Relaxed structures: DyCo2Si2

Films of DyCo2Si2 with (100) faces were cut to different thicknesses. Each has the bulk's composition, and bare surfaces. The in-plane lattice was held at the bulk's, and all atoms relaxed.

The (100) surface of DyCo2Si2 (I4/mmm), 3.8 Å film, spin-polarized, relaxed in PBEsol:
10
Lattice="9.6389 0 0 0 3.8275 0 0 0 14.9138" pbc="T T F"
Si 1.247 1.914 6.249
Si 8.392 1.914 6.249
Dy 4.819 1.914 6.701
Co 2.318 0 6.768
Co 7.321 0 6.768
Co 2.502 1.914 8.146
Co 7.137 1.914 8.146
Dy 0 0 8.213
Si 3.573 0 8.665
Si 6.066 0 8.665

The (100) surface of DyCo2Si2 (I4/mmm), 7.7 Å film, spin-polarized, relaxed in PBEsol:
20
Lattice="9.6389 0 0 0 3.8275 0 0 0 18.7413" pbc="T T F"
Si 1.339 1.914 6.384
Si 8.3 1.914 6.384
Dy 4.819 1.914 6.496
Co 2.433 0 6.662
Co 7.206 0 6.662
Dy 0 0 8.224
Co 2.455 1.914 8.402
Co 7.184 1.914 8.402
Si 3.61 0 8.512
Si 6.029 0 8.512
Si 1.21 1.914 10.23
Si 8.429 1.914 10.23
Co 2.364 0 10.339
Co 7.275 0 10.339
Dy 4.819 1.914 10.518
Co 2.386 1.914 12.079
Co 7.253 1.914 12.079
Dy 0 0 12.245
Si 3.48 0 12.358
Si 6.159 0 12.358
